Crystal record: BaLiSi (P63/mmc)

This crystal was built from BaZnSi (P63/mmc) by replacing Zn by Li.

Method
PBEsol: plane-wave DFT (VASP), gave the structure
MACE-MPA-0: machine-learned potential, relaxed for itself
r2SCAN: meta-GGA DFT (GPAW), relaxed for itself

Computing times, on virtual CPUs of a shared AMD EPYC server
Method | k-points | One run
PBEsol (VASP) | 9×9×4 | not given
r2SCAN (GPAW) | 9×9×4 | 3.3 min on 2 CPUs
rMS-RPBEl (VASP) | 9×9×4 | not given
MACE-MPA-0 | n/a | under 1 s on 1 CPU
One run is the wall time to compute the 6-atom cell from scratch, at fixed geometry with those k-points, plus any analysis of its bands, orbitals and charges, which differs between methods.

The cell's proportions changed by 25% as it relaxed. A machine-learned potential finds that this structure, once disturbed, distorts and gains at least 41 meV per atom. The density of states is a broadened average over interpolated bands, and can be 20% or more from the value at the Fermi level itself.

Structure
The crystal is hexagonal (P63/mmc). Its primitive cell in extended XYZ format, in Å:
6
Lattice="2.3602 0 4.0881 -4.7205 0 0 0 -8.5196 0" pbc="T T T"
Si -2.36 -6.39 1.363
Si 0 -2.13 2.725
Li -2.36 -2.13 1.363
Li 0 -6.39 2.725
Ba 0 0 0
Ba 0 -4.26 0

Properties
Formation energy (eV/atom): PBEsol gives −0.180, MACE-MPA-0 gives −0.199, r2SCAN gives −0.214
Volume per atom (Å³): PBEsol gives 27.40, MACE-MPA-0 gives 29.65, r2SCAN gives 29.29
Bulk modulus (GPa): PBEsol gives 29, MACE-MPA-0 gives 31, r2SCAN gives 28
Density of states at E_F (states/eV per atom): PBEsol gives 1.52, r2SCAN gives 1.43
Shear modulus (GPa): PBEsol gives 6, MACE-MPA-0 gives 16, r2SCAN gives 7
Debye temperature from elasticity (K): PBEsol gives 152, MACE-MPA-0 gives 241, r2SCAN gives 165

It has no band gap in PBEsol, and the states at the Fermi level are mainly Si p. The hybrid HSE06 in the program VASP has no result, as it failed a test of convergence. The hybrid HSE12 in the program VASP has no result, as it failed a test of convergence.

Stability
At 0 K, PBEsol finds no imaginary vibration at the zone centre, though MACE-MPA-0 finds a vibration that is very soft or unstable.